Tetragonal Co2RuSi2 from first principles

Co2RuSi2 was modelled from Co2WSi2 (I4/mmm; itself made from HfNi2Si2 by substitution) by replacing W by Ru.

Method
Structure relaxed by r2SCAN in our DFT code. Relaxed separately: the hybrid HSE06 (our DFT code), PBEsol (our DFT code) and the machine-learned potential PET-OMat-S.

Computing times, on virtual CPUs of a shared AMD EPYC server
Method | k-points | One run
r2SCAN (our DFT code) | 12×12×12 | 42 s on 1 CPU
r2SCAN (VASP) | 12×12×12 | not given
PBEsol (our DFT code) | 12×12×12 | 30 s on 1 CPU
r2SCAN+SOC (VASP) | 12×12×12 | not given
r2SCAN+rVV10 (VASP) | 12×12×12 | not given
mBEEF (VASP) | 12×12×12 | not given
HSE06 (our DFT code) | 10×10×10 | 31 s on 6 CPUs
PET-OMat-S | n/a | under 1 s on 1 CPU
PBEsol+DMFT (w2dynamics) | 16×16×16 | not given
One run is the wall time to compute the 5-atom cell from scratch, at fixed geometry with those k-points, plus any analysis of its bands, orbitals and charges, which differs between methods. DMFT's k-points and times are for primitive cells, which can have fewer atoms, and one run covers its bands and all the iterations of its loop.

The properties listed below are for a state with no moment on Co. HSE06 tends to make a metal's bands too wide and its moments too large, so a GGA is often nearer to measurement. The density of states is a broadened average over interpolated bands, and can be 20% or more from the value at the Fermi level itself.

Properties
Property | r2SCAN | HSE06 | PBEsol | PET-OMat-S
Formation energy (eV/atom) | −0.044 | 0.056 | −0.200 | −0.154
Volume per atom (Å³) | 12.11 | 11.89 | 12.00 | 12.40
Bulk modulus (GPa) | n/a | 230 | n/a | 197
Density of states at E_F (states/eV per atom) | 1.13 | 0.55 | 1.22 | n/a
Shear modulus (GPa) | n/a | 47 | n/a | 32
Debye temperature from elasticity (K) | n/a | 367 | n/a | 306
Highest phonon at Γ (cm⁻¹) | 534 | 555 | 531 | 517

It has no band gap in r2SCAN, and the states at the Fermi level are mainly Co d and Ru d. It has none in HSE06 either. Dynamical mean-field theory (PBEsol+DMFT in w2dynamics; U = 7.3 eV and J = 0.88 eV on Co d; U = 4.7 eV and J = 0.62 eV on Ru d) describes the paramagnet at 600 K. Such results depend on U and J. The paramagnet is a Fermi liquid. It has a mass enhancement of 1.4 and no large unscreened d moment.

Stability
At 0 K, r2SCAN finds it unstable, with imaginary vibration at the zone centre (down to 53i cm⁻¹).

Structure
{"space_group": "I4/mmm (No. 139)", "abc_angstrom": [3.48, 3.48, 9.994], "angles": [90, 90, 90], "sites": [["Si", "4e", 0, 0, 0.3844], ["Co", "4d", 0, 0.5, 0.25], ["Ru", "2a", 0, 0, 0]]}